Relaxed structures: InB2N3

In InB2N3, one B atom in 12 was replaced by Be, Si or Ge. All runs used one cell of 36 atoms, in which the atoms and the lattice relaxed.

InB2N3 (P63/mcm), relaxed in LDA (VASP):
{"group": "P6_3/mcm", "cell": {"a": 4.849, "c": 6.966}, "sites": [["B", "4c", "1/3", "2/3", 0.25], ["In", "2a", 0, 0, 0.25], ["N", "6g", 0, 0.4138, 0.25]]}

Be substituting for B in InB2N3 (P63/mcm), 1 in 12, spin-polarized, relaxed in LDA (VASP):
{"group": "R3", "cell": {"a": 8.448, "c": 20.58}, "sites": [["B", "3a", 0, 0, 0.0839], ["B", "3a", 0, 0, 0.2511], ["B", "3a", 0, 0, 0.4175], ["B", "3a", 0, 0, 0.5829], ["B", "3a", 0, 0, 0.916], ["B", "9b", 0, 0.6666, 0.25], ["B", "9b", 0.0036, 0.6541, 0.75], ["Be", "3a", 0, 0, 0.7478], ["In", "9b", 0.0001, 0.3337, 0.5836], ["In", "9b", 0.0178, 0.3438, 0.4169], ["N", "9b", 0.051, 0.8604, 0.4173], ["N", "9b", 0.0523, 0.8418, 0.7484], ["N", "9b", 0.0737, 0.8767, 0.084], ["N", "9b", 0.1951, 0.7237, 0.9177], ["N", "9b", 0.1953, 0.1378, 0.583], ["N", "9b", 0.1953, 0.138, 0.9159]]}

Si substituting for B in InB2N3 (P63/mcm), 1 in 12, relaxed in LDA (VASP):
{"group": "R3", "cell": {"a": 8.435, "c": 20.881}, "sites": [["B", "3a", 0, 0, 0.0878], ["B", "3a", 0, 0, 0.2459], ["B", "3a", 0, 0, 0.4217], ["B", "3a", 0, 0, 0.5797], ["B", "3a", 0, 0, 0.9126], ["B", "9b", 0.0001, 0.6666, 0.9126], ["B", "9b", 0.0037, 0.6539, 0.7582], ["In", "9b", 0.0004, 0.3326, 0.2496], ["In", "9b", 0.0018, 0.3418, 0.0636], ["N", "9b", 0.0537, 0.8597, 0.4208], ["N", "9b", 0.0686, 0.8495, 0.7632], ["N", "9b", 0.071, 0.8745, 0.0865], ["N", "9b", 0.1947, 0.7231, 0.9128], ["N", "9b", 0.1949, 0.1385, 0.5802], ["N", "9b", 0.1952, 0.1375, 0.912], ["Si", "3a", 0, 0, 0.7737]]}
